Relaxed structures: BaPtSnGe2

In BaPtSnGe2, one Pt atom in 5 was replaced by Pd or Ag. All runs used one cell of 25 atoms, in which the atoms and the lattice relaxed.

Pd substituting for Pt in BaPtSnGe2 (I4mm), 1 in 5, relaxed in r2SCAN:
{"group": "I4", "cell": {"a": 10.577, "c": 10.517}, "sites": [["Ba", "2a", 0, 0, 0.1999], ["Ba", "8c", 0.0999, 0.7004, 0.7001], ["Ge", "4b", 0, 0.5, 0.4456], ["Ge", "8c", 0.1007, 0.2, 0.4452], ["Ge", "8c", 0.1009, 0.2012, 0.9456], ["Pd", "2a", 0, 0, 0.8538], ["Pt", "8c", 0.0991, 0.7, 0.3548], ["Sn", "2a", 0, 0, 0.5944], ["Sn", "8c", 0.0993, 0.7001, 0.0969]]}

Pd substituting for Pt in BaPtSnGe2 (I4mm), 1 in 5, relaxed in PBEsol:
{"group": "I4", "cell": {"a": 10.468, "c": 10.452}, "sites": [["Ba", "2a", 0, 0, 0.1991], ["Ba", "8c", 0.1, 0.7001, 0.6992], ["Ge", "4b", 0, 0.5, 0.4456], ["Ge", "8c", 0.1005, 0.2004, 0.9452], ["Ge", "8c", 0.1005, 0.1999, 0.4454], ["Pd", "2a", 0, 0, 0.853], ["Pt", "8c", 0.0994, 0.6999, 0.3542], ["Sn", "2a", 0, 0, 0.5971], ["Sn", "8c", 0.0995, 0.7001, 0.0983]]}

Pd substituting for Pt in BaPtSnGe2 (I4mm), 1 in 5, relaxed in HSE06:
{"group": "I4", "cell": {"a": 10.522, "c": 10.547}, "sites": [["Ba", "2a", 0, 0, 0.7991], ["Ba", "8c", 0.0999, 0.7005, 0.2992], ["Ge", "4b", 0, 0.5, 0.0455], ["Ge", "8c", 0.1008, 0.2001, 0.0452], ["Ge", "8c", 0.101, 0.2011, 0.5458], ["Pd", "2a", 0, 0, 0.4533], ["Pt", "8c", 0.0992, 0.7, 0.9543], ["Sn", "2a", 0, 0, 0.1954], ["Sn", "8c", 0.0991, 0.7, 0.6981]]}

Ag substituting for Pt in BaPtSnGe2 (I4mm), 1 in 5, relaxed in r2SCAN:
{"group": "I4", "cell": {"a": 10.641, "c": 10.538}, "sites": [["Ag", "2a", 0, 0, 0.851], ["Ba", "2a", 0, 0, 0.1995], ["Ba", "8c", 0.0987, 0.702, 0.7013], ["Ge", "4b", 0, 0.5, 0.4453], ["Ge", "8c", 0.1027, 0.2003, 0.4436], ["Ge", "8c", 0.1057, 0.2095, 0.9496], ["Pt", "8c", 0.096, 0.7008, 0.3546], ["Sn", "2a", 0, 0, 0.5843], ["Sn", "8c", 0.098, 0.6995, 0.097]]}

Ag substituting for Pt in BaPtSnGe2 (I4mm), 1 in 5, relaxed in PBEsol:
{"group": "I4", "cell": {"a": 10.528, "c": 10.459}, "sites": [["Ag", "2a", 0, 0, 0.8504], ["Ba", "2a", 0, 0, 0.1996], ["Ba", "8c", 0.0991, 0.7015, 0.7001], ["Ge", "4b", 0, 0.5, 0.4452], ["Ge", "8c", 0.1024, 0.2006, 0.4441], ["Ge", "8c", 0.1045, 0.2074, 0.949], ["Pt", "8c", 0.0966, 0.7006, 0.3541], ["Sn", "2a", 0, 0, 0.5873], ["Sn", "8c", 0.0984, 0.6994, 0.0982]]}

Ag substituting for Pt in BaPtSnGe2 (I4mm), 1 in 5, relaxed in HSE06:
{"group": "I4", "cell": {"a": 10.59, "c": 10.569}, "sites": [["Ag", "2a", 0, 0, 0.8497], ["Ba", "2a", 0, 0, 0.1993], ["Ba", "8c", 0.0987, 0.702, 0.7003], ["Ge", "4b", 0, 0.5, 0.445], ["Ge", "8c", 0.103, 0.2006, 0.4436], ["Ge", "8c", 0.1059, 0.2095, 0.9502], ["Pt", "8c", 0.0959, 0.7008, 0.3541], ["Sn", "2a", 0, 0, 0.5845], ["Sn", "8c", 0.0978, 0.6992, 0.0983]]}

Ag substituting for Pt in BaPtSnGe2 (I4mm), 1 in 5, relaxed in HISS:
{"group": "I4", "cell": {"a": 10.554, "c": 10.526}, "sites": [["Ag", "2a", 0, 0, 0.8495], ["Ba", "2a", 0, 0, 0.1985], ["Ba", "8c", 0.0986, 0.7022, 0.7003], ["Ge", "4b", 0, 0.5, 0.4451], ["Ge", "8c", 0.1031, 0.2003, 0.4437], ["Ge", "8c", 0.1064, 0.21, 0.9508], ["Pt", "8c", 0.0958, 0.7008, 0.3543], ["Sn", "2a", 0, 0, 0.5836], ["Sn", "8c", 0.0976, 0.6991, 0.0978]]}
